Relaxed structures: La2Rh4AlGe3

One point defect at a time was put into La2Rh4AlGe3: Ge vacancy (4-fold site); Rh-on-Ge antisite (5-fold site); Al interstitial. The perfect cell has 30 atoms. Its lattice was held, and the atoms relaxed.

A neutral Ge vacancy (4-fold site) in La2Rh4AlGe3 (P-4m2), 30-atom cell, relaxed in r2SCAN:
{"group": "C222", "cell": {"a": 5.994, "b": 17.982, "c": 10.341}, "sites": [["Al", "2c", 0, 0.5, 0.5], ["Al", "4h", 0, 0.1681, 0.5], ["Ge", "4h", 0, 0.3407, 0.5], ["Ge", "4k", 0.25, 0.25, 0.8729], ["Ge", "8l", 0.2467, 0.0827, 0.1318], ["La", "4k", 0.25, 0.25, 0.2549], ["La", "8l", 0.2451, 0.4174, 0.7488], ["Rh", "2a", 0, 0, 0], ["Rh", "2b", 0, 0.5, 0], ["Rh", "4g", 0, 0.1659, 0], ["Rh", "4g", 0, 0.3341, 0], ["Rh", "4k", 0.25, 0.25, 0.6243], ["Rh", "8l", 0.1825, 0.061, 0.3995]]}

A neutral Ge vacancy (4-fold site) in La2Rh4AlGe3 (P-4m2), 30-atom cell, relaxed in PBEsol:
{"group": "C222", "cell": {"a": 5.943, "b": 17.83, "c": 10.285}, "sites": [["Al", "2c", 0, 0.5, 0.5], ["Al", "4h", 0, 0.1677, 0.5], ["Ge", "4h", 0, 0.3415, 0.5], ["Ge", "4k", 0.25, 0.25, 0.8719], ["Ge", "8l", 0.2465, 0.0825, 0.1348], ["La", "4k", 0.25, 0.25, 0.2536], ["La", "8l", 0.2444, 0.4171, 0.7503], ["Rh", "2a", 0, 0, 0], ["Rh", "2b", 0, 0.5, 0], ["Rh", "4g", 0, 0.1655, 0], ["Rh", "4g", 0, 0.3344, 0], ["Rh", "4k", 0.25, 0.25, 0.6246], ["Rh", "8l", 0.1797, 0.0598, 0.3973]]}

A neutral Rh-on-Ge antisite (5-fold site) in La2Rh4AlGe3 (P-4m2), 30-atom cell, relaxed in r2SCAN:
30
Lattice="-4.2384 4.2384 0 -8.4768 -4.2384 0 0 0 10.3415" pbc="T T T"
Rh -8.473 -4.195 0.024
Rh -10.561 -2.116 0.026
Rh -6.393 -2.123 0.026
Rh -8.48 -0.043 0.024
Rh -4.238 0 0.038
Rh -6.358 2.119 0.045
Ge -10.596 0 1.31
Ge -6.383 -0.024 1.314
Ge -2.094 0.024 1.314
La -4.197 -2.081 2.544
La -4.28 2.081 2.544
La -8.477 -2.119 2.6
Rh -10.596 0 3.826
Rh -6.366 -0.02 3.836
Rh -2.111 0.02 3.836
Ge -8.48 0.134 5.144
Ge -4.235 4.105 5.144
Al -6.191 -2.135 5.171
Ge -4.238 0 5.19
Al -6.358 2.119 5.182
Al -2.286 2.135 5.171
Rh -8.477 -2.119 6.157
Rh -4.162 -2.074 6.628
Rh -4.314 2.074 6.628
La -6.445 -0.099 7.822
La -2.032 0.099 7.822
La -10.596 0 7.857
Rh -8.477 -2.119 8.631
Ge -8.476 2.11 9.122
Ge -4.239 2.129 9.122

A neutral Rh-on-Ge antisite (5-fold site) in La2Rh4AlGe3 (P-4m2), 30-atom cell, relaxed in PBEsol:
30
Lattice="-4.2027 4.2027 0 -8.4053 -4.2027 0 0 0 10.285" pbc="T T T"
Rh -8.404 -4.151 0.015
Rh -10.462 -2.099 0.016
Rh -6.348 -2.104 0.016
Rh -8.407 -0.052 0.015
Rh -4.203 0 0.04
Rh -6.304 2.101 0.047
Ge -10.507 0 1.309
Ge -6.326 -0.023 1.318
Ge -2.079 0.023 1.318
La -4.163 -2.067 2.531
La -4.243 2.067 2.531
La -8.405 -2.101 2.579
Rh -10.507 0 3.793
Rh -6.306 -0.022 3.807
Rh -2.1 0.022 3.807
Al -6.154 -2.118 5.147
Ge -8.406 0.117 5.115
Al -6.304 2.101 5.148
Al -2.252 2.118 5.147
Ge -4.202 4.086 5.115
Ge -4.203 0 5.169
Rh -8.405 -2.101 6.157
Rh -8.33 2.137 6.591
Rh -4.278 2.065 6.591
La -6.378 -0.088 7.78
La -10.507 0 7.819
La -2.028 0.088 7.78
Rh -8.405 -2.101 8.601
Ge -8.406 2.091 9.059
Ge -4.202 2.112 9.059

A neutral Al interstitial in La2Rh4AlGe3 (P-4m2), 30-atom cell, relaxed in r2SCAN:
31
Lattice="-4.2384 4.2384 0 -8.4768 -4.2384 0 0 0 10.3415" pbc="T T T"
Al -10.598 0.001 0.89
Ge -6.334 0.026 1.196
Ge -2.144 -0.023 1.194
La -8.485 -2.111 2.436
La -4.24 -2.095 2.469
La -4.234 2.099 2.473
Ge -10.606 0.02 3.269
Rh -2.193 -0.116 3.627
Rh -6.276 0.114 3.629
Al -6.341 -1.889 5.006
Al -2.134 1.873 5.012
Ge -8.215 0.014 5.059
Ge -4.235 -0.004 5.102
Ge -0.254 -0.016 5.063
Al -6.357 2.118 5.138
Rh -10.59 -0.012 5.645
Rh -8.474 -2.121 6.289
Rh -8.536 2.052 6.382
Rh -4.179 2.181 6.381
La -6.298 0.018 7.657
La -2.179 -0.022 7.659
La -10.6 0.005 8.083
Ge -8.48 -2.116 8.871
Ge -4.197 -2.099 8.889
Ge -4.281 2.098 8.887
Rh -6.347 -2.035 10.18
Rh -8.395 0.009 10.184
Rh -4.239 0 10.208
Rh -0.084 -0.007 10.181
Rh -2.133 2.038 10.179
Rh -6.357 2.119 10.225

A neutral Al interstitial in La2Rh4AlGe3 (P-4m2), 30-atom cell, relaxed in PBEsol:
31
Lattice="-4.2027 4.2027 0 -8.4053 -4.2027 0 0 0 10.285" pbc="T T T"
Al -10.507 0 0.922
Ge -6.275 0.027 1.202
Ge -2.131 -0.027 1.202
La -8.405 -2.102 2.399
La -4.2 -2.076 2.445
La -4.205 2.076 2.445
Ge -10.505 -0.001 3.31
Rh -2.191 -0.122 3.613
Rh -6.215 0.122 3.612
Al -6.296 -1.894 4.938
Al -2.11 1.895 4.937
Ge -8.181 0.007 4.981
Ge -0.224 -0.007 4.98
Ge -4.203 0.001 5.088
Al -6.304 2.101 5.123
Rh -10.507 0.001 5.709
Rh -8.406 -2.101 6.252
Rh -8.483 2.021 6.345
Rh -4.125 2.182 6.345
La -6.259 0.003 7.599
La -2.146 -0.003 7.599
La -10.507 -0.001 8.11
Ge -8.405 -2.102 8.812
Ge -4.154 -2.073 8.82
Ge -4.252 2.073 8.82
Rh -6.289 -2.015 10.129
Rh -8.319 0.012 10.132
Rh -4.203 0 10.147
Rh -0.087 -0.012 10.132
Rh -2.116 2.014 10.129
Rh -6.304 2.101 10.164
